Relaxed structures: H4FeO2Cl2

In H4FeO2Cl2, every Fe atom was replaced by Mg, Mn or Ni. Each began in the structure of H4FeO2Cl2, and the atoms and the lattice relaxed within its symmetry.

H4FeO2Cl2 (C2/m), spin-polarized, relaxed in rSCAN (VASP) (doubtful: it relaxed to a cell whose proportions differ from the given one's by over 8%):
{"group": "C2/m", "cell": {"a": 7.299, "b": 8.508, "c": 3.487, "beta": 97.69}, "sites": [["Cl", "4i", 0.2431, 0, 0.5629], ["Fe", "2a", 0, 0, 0], ["H", "8j", 0.0865, 0.3085, 0.1618], ["O", "4g", 0, 0.2409, 0]]}

H4MgO2Cl2 (C2/m), relaxed in PBE (VASP):
{"group": "C2/m", "cell": {"a": 7.996, "b": 8.491, "c": 3.723, "beta": 105.01}, "sites": [["Cl", "4i", 0.2274, 0, 0.6123], ["H", "8j", 0.0909, 0.3091, 0.1483], ["Mg", "2a", 0, 0, 0], ["O", "4g", 0, 0.2398, 0]]}

H4MnO2Cl2 (C2/m), spin-polarized, relaxed in PBE (VASP):
{"group": "C2/m", "cell": {"a": 7.981, "b": 8.68, "c": 3.747, "beta": 104.23}, "sites": [["Cl", "4i", 0.2287, 0, 0.6064], ["H", "8j", 0.09, 0.3135, 0.1483], ["Mn", "2a", 0, 0, 0], ["O", "4g", 0, 0.2461, 0]]}

H4NiO2Cl2 (C2/m), spin-polarized, relaxed in PBE (VASP) (doubtful):
{"group": "C2/m", "cell": {"a": 7.64, "b": 8.591, "c": 3.541, "beta": 102.95}, "sites": [["Cl", "4i", 0.2227, 0, 0.5995], ["H", "8j", 0.0928, 0.3041, 0.1578], ["Ni", "2a", 0, 0, 0], ["O", "4g", 0, 0.2373, 0]]}

H4NiO2Cl2 (C2/m), spin-polarized, relaxed in rSCAN (VASP):
{"group": "C2/m", "cell": {"a": 7.089, "b": 8.517, "c": 3.483, "beta": 98.7}, "sites": [["Cl", "4i", 0.237, 0, 0.5631], ["H", "8j", 0.089, 0.3024, 0.1672], ["Ni", "2a", 0, 0, 0], ["O", "4g", 0, 0.2357, 0]]}

H4MgO2Cl2 (C2/m), held on the lattice of H4FeO2Cl2, relaxed in PBE (VASP):
{"group": "C2/m", "cell": {"a": 8.014, "b": 8.534, "c": 3.545, "beta": 103.25}, "sites": [["Cl", "4i", 0.2302, 0, 0.6079], ["H", "8j", 0.0905, 0.3087, 0.1472], ["Mg", "2a", 0, 0, 0], ["O", "4g", 0, 0.2399, 0]]}
